Relaxed structures: InGa2AlO6

Hydrostatic pressure was applied to InGa2AlO6. The atoms and the lattice relaxed at each pressure.

InGa2AlO6 (Cm), at 3 GPa, relaxed in PBE (VASP):
{"group": "Cm", "cell": {"a": 12.298, "b": 3.111, "c": 6.082, "beta": 104.01}, "sites": [["Al", "2a", 0.4057, 0.5, 0.2007], ["Ga", "2a", 0.1595, 0.5, 0.3234], ["Ga", "2a", 0.3404, 0, 0.6812], ["In", "2a", 0.0995, 0, 0.8113], ["O", "2a", 0.1729, 0, 0.1408], ["O", "2a", 0.1775, 0, 0.5511], ["O", "2a", 0.3312, 0.5, 0.4295], ["O", "2a", 0.3318, 0.5, 0.8979], ["O", "2a", 0.4867, 0, 0.2383], ["O", "2a", 0.4947, 0, 0.7257]]}

InGa2AlO6 (Cm), at 6 GPa, relaxed in PBE (VASP):
{"group": "Cm", "cell": {"a": 11.097, "b": 3.056, "c": 6.54, "beta": 105.9}, "sites": [["Al", "2a", 0.1248, 0, 0.8236], ["Ga", "2a", 0.1504, 0.5, 0.3622], ["Ga", "2a", 0.3529, 0, 0.6803], ["In", "2a", 0.3632, 0.5, 0.1697], ["O", "2a", 0.0311, 0.5, 0.7859], ["O", "2a", 0.1514, 0, 0.5481], ["O", "2a", 0.2016, 0, 0.1182], ["O", "2a", 0.298, 0.5, 0.8388], ["O", "2a", 0.3358, 0.5, 0.4765], ["O", "2a", 0.4907, 0, 0.1969]]}

InGa2AlO6 (Cm), at 9 GPa, relaxed in PBE (VASP):
{"group": "Cm", "cell": {"a": 11.04, "b": 3.031, "c": 6.488, "beta": 105.9}, "sites": [["Al", "2a", 0.1264, 0, 0.8233], ["Ga", "2a", 0.1513, 0.5, 0.3567], ["Ga", "2a", 0.353, 0, 0.6811], ["In", "2a", 0.3645, 0.5, 0.172], ["O", "2a", 0.031, 0.5, 0.7874], ["O", "2a", 0.151, 0, 0.545], ["O", "2a", 0.2008, 0, 0.1235], ["O", "2a", 0.293, 0.5, 0.8402], ["O", "2a", 0.3383, 0.5, 0.4798], ["O", "2a", 0.4907, 0, 0.1909]]}

InGa2AlO6 (Cm), at 12 GPa, relaxed in PBE (VASP):
{"group": "Cm", "cell": {"a": 10.973, "b": 3.011, "c": 6.459, "beta": 105.78}, "sites": [["Al", "2a", 0.1277, 0, 0.8239], ["Ga", "2a", 0.1515, 0.5, 0.3548], ["Ga", "2a", 0.3532, 0, 0.6813], ["In", "2a", 0.365, 0.5, 0.173], ["O", "2a", 0.0309, 0.5, 0.7887], ["O", "2a", 0.1499, 0, 0.5433], ["O", "2a", 0.2008, 0, 0.1265], ["O", "2a", 0.29, 0.5, 0.8407], ["O", "2a", 0.3398, 0.5, 0.4815], ["O", "2a", 0.4911, 0, 0.1863]]}
